Relaxed structures: TiPt3Si6

Films of TiPt3Si6 with (11-20) faces were cut to different thicknesses. Each has the bulk's composition, and bare surfaces. The in-plane lattice was held at the bulk's, and all atoms relaxed.

TiPt3Si6 (P3m1), relaxed in PBEsol:
{"group": "P3m1", "cell": {"a": 3.801, "c": 12.731}, "sites": [["Pt", "1a", 0, 0, 0.6332], ["Pt", "1c", "2/3", "1/3", 0.1518], ["Pt", "1c", "2/3", "1/3", 0.3636], ["Si", "1a", 0, 0, 0.0563], ["Si", "1a", 0, 0, 0.439], ["Si", "1b", "1/3", "2/3", 0.2558], ["Si", "1b", "1/3", "2/3", 0.7295], ["Si", "1c", "2/3", "1/3", 0.5577], ["Si", "1c", "2/3", "1/3", 0.9605], ["Ti", "1a", 0, 0, 0.8525]]}

The (11-20) surface of TiPt3Si6 (P3m1), 3.8 Å film, relaxed in r2SCAN:
20
Lattice="12.7507 0 0 0 6.6152 0 0 0 14.9012" pbc="T T F"
Si 0.547 5.371 6.226
Pt 4.614 3.504 6.329
Si 5.375 5.805 6.297
Si 3.932 1.196 6.431
Si 6.93 3.334 6.553
Pt 7.895 5.475 6.568
Pt 10.804 5.337 6.726
Si 9.313 0.733 6.895
Si 12.259 3.433 7.028
Ti 2.082 3.298 7.089
Ti 2.082 6.606 7.812
Si 12.259 0.125 7.874
Si 9.313 4.04 8.006
Pt 10.804 2.029 8.175
Si 6.93 0.027 8.348
Pt 7.895 2.168 8.333
Si 3.932 4.504 8.47
Pt 4.614 0.197 8.572
Si 5.375 2.497 8.604
Si 0.547 2.063 8.675

The (11-20) surface of TiPt3Si6 (P3m1), 3.8 Å film, relaxed in PBEsol:
20
Lattice="12.7307 0 0 0 6.5842 0 0 0 14.9012" pbc="T T F"
Si 0.567 5.342 6.207
Pt 4.59 3.498 6.329
Si 5.374 5.784 6.296
Si 3.899 1.193 6.436
Si 6.908 3.314 6.529
Pt 7.888 5.451 6.589
Pt 10.792 5.317 6.692
Si 9.325 0.731 6.901
Si 12.241 3.418 7.042
Ti 2.07 3.262 7.084
Ti 2.07 6.554 7.817
Si 12.241 0.126 7.859
Si 9.325 4.023 8
Pt 10.792 2.025 8.21
Pt 7.888 2.159 8.313
Si 6.908 0.022 8.372
Si 3.899 4.486 8.465
Pt 4.59 0.206 8.572
Si 5.374 2.491 8.605
Si 0.567 2.05 8.694

The (11-20) surface of TiPt3Si6 (P3m1), 5.7 Å film, relaxed in r2SCAN:
30
Lattice="12.7507 0 0 0 6.6152 0 0 0 16.8024" pbc="T T F"
Si 5.559 5.83 6.088
Si 12.189 3.289 6.35
Si 3.961 1.172 6.536
Si 7.009 3.603 6.533
Ti 1.87 2.788 6.593
Pt 8.057 5.753 6.573
Pt 4.643 3.609 6.735
Si 9.863 0.819 6.783
Si 0.802 5.2 6.901
Pt 10.877 5.269 6.888
Si 6.95 0.028 8.401
Ti 1.912 0.379 8.401
Si 5.402 2.118 8.401
Si 0.249 2.189 8.401
Pt 7.797 2.296 8.401
Pt 10.586 2.46 8.401
Si 2.869 4.432 8.401
Si 9.11 4.455 8.401
Pt 4.593 6.24 8.401
Si 12.134 6.582 8.401
Si 0.802 5.2 9.902
Pt 10.877 5.269 9.914
Si 9.863 0.819 10.02
Pt 4.643 3.609 10.067
Ti 1.87 2.788 10.21
Pt 8.057 5.753 10.229
Si 3.961 1.172 10.266
Si 7.009 3.603 10.269
Si 12.189 3.289 10.452
Si 5.559 5.83 10.714

The (11-20) surface of TiPt3Si6 (P3m1), 5.7 Å film, relaxed in PBEsol:
30
Lattice="12.7307 0 0 0 6.5842 0 0 0 16.8024" pbc="T T F"
Si 5.544 5.794 6.066
Si 12.161 3.283 6.344
Si 3.939 1.162 6.581
Ti 1.872 2.777 6.587
Si 7.001 3.563 6.571
Pt 8.038 5.708 6.566
Si 9.811 0.838 6.845
Pt 4.629 3.598 6.752
Si 0.818 5.184 6.914
Pt 10.86 5.259 6.915
Si 12.125 0.014 8.401
Ti 1.921 0.408 8.401
Si 5.434 2.105 8.401
Si 0.276 2.233 8.401
Pt 7.849 2.201 8.401
Pt 10.605 2.524 8.401
Si 2.853 4.384 8.401
Si 9.075 4.442 8.401
Pt 4.564 6.146 8.401
Si 6.916 6.559 8.401
Si 0.818 5.184 9.888
Pt 10.86 5.259 9.887
Si 9.811 0.838 9.957
Pt 4.629 3.598 10.05
Si 3.939 1.162 10.221
Ti 1.872 2.777 10.216
Si 7.001 3.563 10.231
Pt 8.038 5.708 10.236
Si 12.161 3.283 10.458
Si 5.544 5.794 10.736

The (11-20) surface of TiPt3Si6 (P3m1), 7.6 Å film, relaxed in r2SCAN:
40
Lattice="12.7507 0 0 0 6.6152 0 0 0 18.7036" pbc="T T F"
Si 6.923 3.295 6.022
Pt 4.584 3.391 6.452
Si 5.769 5.477 6.549
Si 0.539 5.565 6.513
Si 12.046 3.368 6.564
Si 9.2 0.709 6.745
Pt 10.9 5.566 6.679
Si 3.361 1.39 6.84
Ti 1.828 3.434 6.851
Pt 8.126 5.19 6.887
Pt 7.982 2.433 8.042
Pt 10.707 1.901 8.335
Si 5.621 2.35 8.307
Si 9.856 4.187 8.327
Pt 4.763 0.101 8.367
Si 0.412 2.18 8.435
Si 3.589 4.489 8.405
Si 12.139 6.57 8.395
Ti 1.904 0.045 8.489
Si 7.256 0.101 8.513
Ti 1.904 3.353 10.215
Si 7.256 3.408 10.191
Si 3.589 1.182 10.299
Si 12.139 3.262 10.309
Pt 4.763 3.408 10.337
Si 0.412 5.488 10.269
Si 9.856 0.88 10.376
Pt 10.707 5.209 10.368
Si 5.621 5.658 10.397
Pt 7.982 5.74 10.661
Pt 8.126 1.882 11.816
Ti 1.828 0.126 11.852
Si 3.361 4.697 11.863
Pt 10.9 2.259 12.024
Si 9.2 4.016 11.959
Si 12.046 0.06 12.14
Si 5.769 2.169 12.154
Si 0.539 2.257 12.191
Pt 4.584 0.084 12.252
Si 6.923 6.603 12.681

The (11-20) surface of TiPt3Si6 (P3m1), 7.6 Å film, relaxed in PBEsol:
40
Lattice="12.7307 0 0 0 6.5842 0 0 0 18.7036" pbc="T T F"
Si 6.909 3.261 6.009
Pt 4.567 3.369 6.457
Si 12.024 3.364 6.587
Si 5.758 5.443 6.566
Si 0.532 5.551 6.565
Si 9.183 0.715 6.714
Pt 10.878 5.554 6.696
Si 3.318 1.391 6.907
Ti 1.832 3.449 6.874
Pt 8.114 5.161 6.884
Pt 7.997 2.43 8.035
Pt 10.708 1.908 8.317
Si 5.63 2.347 8.305
Pt 4.767 0.101 8.372
Si 0.444 2.121 8.404
Si 9.819 4.192 8.357
Si 3.577 4.471 8.421
Ti 1.898 0.01 8.528
Si 7.271 0.105 8.524
Si 12.08 6.508 8.465
Si 12.08 3.216 10.238
Ti 1.898 3.302 10.176
Si 7.271 3.397 10.18
Si 9.819 0.9 10.346
Si 3.577 1.179 10.283
Pt 4.767 3.393 10.331
Si 0.444 5.413 10.3
Pt 10.708 5.201 10.386
Si 5.63 5.64 10.398
Pt 7.997 5.722 10.669
Ti 1.832 0.157 11.83
Pt 8.114 1.869 11.82
Si 3.318 4.683 11.797
Pt 10.878 2.262 12.008
Si 9.183 4.007 11.99
Si 12.024 0.072 12.116
Si 5.758 2.151 12.137
Si 0.532 2.259 12.138
Pt 4.567 0.076 12.246
Si 6.909 6.553 12.695
